Relaxed structures: Hf3Pt

In Hf3Pt, a fraction x of the Pt atoms was replaced by Co. Every composition used one cell of 16 atoms with 4 of these sites, and the atoms and the lattice relaxed.

Hf3Pt (Pm-3n), relaxed in BEEF-vdW (VASP):
{"group": "Pm-3n", "cell": {"a": 5.414}, "sites": [["Hf", "6c", 0, 0.5, 0.25], ["Pt", "2a", 0, 0, 0]]}

Hf12CoPt3 (Fm-3), relaxed in PBEsol (VASP):
{"group": "Fm-3", "cell": {"a": 10.615}, "sites": [["Co", "4a", 0, 0, 0], ["Hf", "48h", 0, 0.1246, 0.2477], ["Pt", "4b", 0, 0, 0.5], ["Pt", "8c", 0.25, 0.25, 0.25]]}

Hf12CoPt3 (Fm-3), relaxed in BEEF-vdW (VASP):
{"group": "Fm-3", "cell": {"a": 10.787}, "sites": [["Co", "4a", 0, 0, 0], ["Hf", "48h", 0, 0.1246, 0.2475], ["Pt", "4b", 0, 0, 0.5], ["Pt", "8c", 0.25, 0.25, 0.25]]}

Hf6CoPt (Pm-3), relaxed in r2SCAN (VASP):
{"group": "Pm-3", "cell": {"a": 5.329}, "sites": [["Co", "1a", 0, 0, 0], ["Hf", "6f", 0, 0.5, 0.2485], ["Pt", "1b", 0.5, 0.5, 0.5]]}

Hf6CoPt (Pm-3), relaxed in PBEsol (VASP):
{"group": "Pm-3", "cell": {"a": 5.288}, "sites": [["Co", "1a", 0, 0, 0], ["Hf", "6f", 0, 0.5, 0.2485], ["Pt", "1b", 0.5, 0.5, 0.5]]}

Hf6CoPt (Pm-3), relaxed in BEEF-vdW (VASP):
{"group": "Pm-3", "cell": {"a": 5.374}, "sites": [["Co", "1a", 0, 0, 0], ["Hf", "6f", 0, 0.5, 0.2486], ["Pt", "1b", 0.5, 0.5, 0.5]]}

Hf12Co3Pt (Fm-3), unstable to distortion according to a learned potential, relaxed in PBEsol (VASP):
{"group": "Fm-3", "cell": {"a": 10.524}, "sites": [["Co", "4a", 0, 0, 0], ["Co", "8c", 0.25, 0.25, 0.25], ["Hf", "48h", 0, 0.2475, 0.1254], ["Pt", "4b", 0, 0, 0.5]]}

Hf12Co3Pt (Fm-3), unstable to distortion according to a learned potential, relaxed in BEEF-vdW (VASP):
{"group": "Fm-3", "cell": {"a": 10.7}, "sites": [["Co", "4a", 0, 0, 0], ["Co", "8c", 0.25, 0.25, 0.25], ["Hf", "48h", 0, 0.2474, 0.1253], ["Pt", "4b", 0, 0, 0.5]]}

Hf3Co (Pm-3n), relaxed in r2SCAN (VASP):
{"group": "Pm-3n", "cell": {"a": 5.28}, "sites": [["Co", "2a", 0, 0, 0], ["Hf", "6c", 0, 0.5, 0.25]]}

Hf3Co (Pm-3n), relaxed in PBEsol (VASP):
{"group": "Pm-3n", "cell": {"a": 5.237}, "sites": [["Co", "2a", 0, 0, 0], ["Hf", "6c", 0, 0.5, 0.25]]}

Hf3Co (Pm-3n), relaxed in BEEF-vdW (VASP):
{"group": "Pm-3n", "cell": {"a": 5.327}, "sites": [["Co", "2a", 0, 0, 0], ["Hf", "6c", 0, 0.5, 0.25]]}
